Relaxed structures: InGaP2

One point defect at a time was put into InGaP2: P vacancy (site 1 of 6); Ga-on-In antisite (site 3 of 3). The perfect cell has 36 atoms. Its lattice was held, and the atoms relaxed.

A neutral P vacancy (site 1 of 6) in InGaP2 (P3m1), 36-atom cell, spin-polarized, relaxed in PBE (Quantum ESPRESSO):
{"group": "P31m", "cell": {"a": 7.017, "c": 19.911}, "sites": [["Ga", "1a", 0, 0, 0.0093], ["Ga", "2b", "1/3", "2/3", 0.9957], ["Ga", "3c", 0, 0.6675, 0.6726], ["Ga", "3c", 0, 0.6679, 0.1578], ["In", "1a", 0, 0, 0.5048], ["In", "2b", "1/3", "2/3", 0.5038], ["In", "3c", 0, 0.2809, 0.8417], ["In", "3c", 0, 0.3332, 0.3261], ["P", "1a", 0, 0, 0.3745], ["P", "2b", "1/3", "2/3", 0.374], ["P", "2b", "1/3", "2/3", 0.8777], ["P", "3c", 0, 0.3304, 0.71], ["P", "3c", 0, 0.3339, 0.1954], ["P", "3c", 0, 0.6648, 0.0363], ["P", "3c", 0, 0.6653, 0.5518]]}

A neutral Ga-on-In antisite (site 3 of 3) in InGaP2 (P3m1), 36-atom cell, relaxed in PBE (Quantum ESPRESSO):
{"group": "P31m", "cell": {"a": 7.017, "c": 19.911}, "sites": [["Ga", "1a", 0, 0, 0.3271], ["Ga", "3c", 0, 0.331, 0.1623], ["Ga", "3c", 0, 0.334, 0.6684], ["Ga", "3c", 0, 0.6664, 0.0042], ["In", "1a", 0, 0, 0.8359], ["In", "2b", "1/3", "2/3", 0.3267], ["In", "2b", "1/3", "2/3", 0.836], ["In", "3c", 0, 0.67, 0.5003], ["P", "1a", 0, 0, 0.2046], ["P", "1a", 0, 0, 0.7058], ["P", "2b", "1/3", "2/3", 0.1978], ["P", "2b", "1/3", "2/3", 0.7063], ["P", "3c", 0, 0.332, 0.0419], ["P", "3c", 0, 0.3357, 0.5485], ["P", "3c", 0, 0.6665, 0.8843], ["P", "3c", 0, 0.6838, 0.371]]}
